FeAu3 (Pm-3m)

This crystal was built from Au (Fm-3m) by replacing 25% of the Au by Cu in an ordered pattern, then replacing Cu by Fe.

How was it computed?
We optimised the atoms and lattice with plane-wave PBEsol in VASP, keeping the symmetry. For comparison we relaxed it with the machine-learned potential PET-OMat-S.

Computing times, on virtual CPUs of a shared server
Method | k-points | One run
PBEsol (VASP) | 9×9×9 | 54 s on 1 CPU
r2SCAN (VASP) | 9×9×9 | 4.2 min on 1 CPU
PET-OMat-S | n/a | under 1 s on 1 CPU
One run is the wall time to compute the 4-atom cell from scratch, at fixed geometry with those k-points, plus any analysis of its bands, orbitals and charges, which differs between methods.

Bulk FeAu3 was computed with parallel spins. At its relaxed geometry under PBEsol, the lower of two antiparallel starts ends about 110 meV per magnetic atom lower, so the moment, gap and stability given are not the ground state's.

Where are the atoms?
The crystal is cubic (Pm-3m). Its primitive cell in extended XYZ format, in Å:
4
Lattice="0 -3.9982 0 0 0 3.9982 -3.9982 0 0" pbc="T T T"
Fe 0 0 0
Au -1.999 0 1.999
Au -1.999 -1.999 0
Au 0 -1.999 1.999

What is known of its stability?
At 0 K, PBEsol finds almost no stiffness against one strain, though PBEsol in the program GPAW finds no imaginary vibration at the zone centre. In PBEsol it is unstable against its elements.

What does the calculation predict?
Property | PBEsol | PET-OMat-S
Formation energy (eV/atom) | 0.208 | 0.160
Spin moment per atom (μB) | 0.76 | n/a
Volume per atom (Å³) | 15.98 | 16.84
Bulk modulus (GPa) | n/a | 131

It has no band gap in PBEsol, and the states at the Fermi level are mainly Fe d and Au d. The force field EAM disagrees on the bulk modulus, giving 181 GPa. Local-orbital WC in the program SIESTA disagrees on the bulk modulus, giving 173 GPa.

What has been measured?
The measured saturation moment per atom is 0.725 μB (quoted by Muñoz et al., 2013; on samples of about this composition whose sites are disordered; it includes the orbital moment), while PBEsol gives 0.76 μB. The measured ordered moment of Fe is 3 μB (Wilhelm et al., 2008; on samples of about this composition whose sites are disordered; it includes the orbital moment), while PBEsol gives 3.02 μB.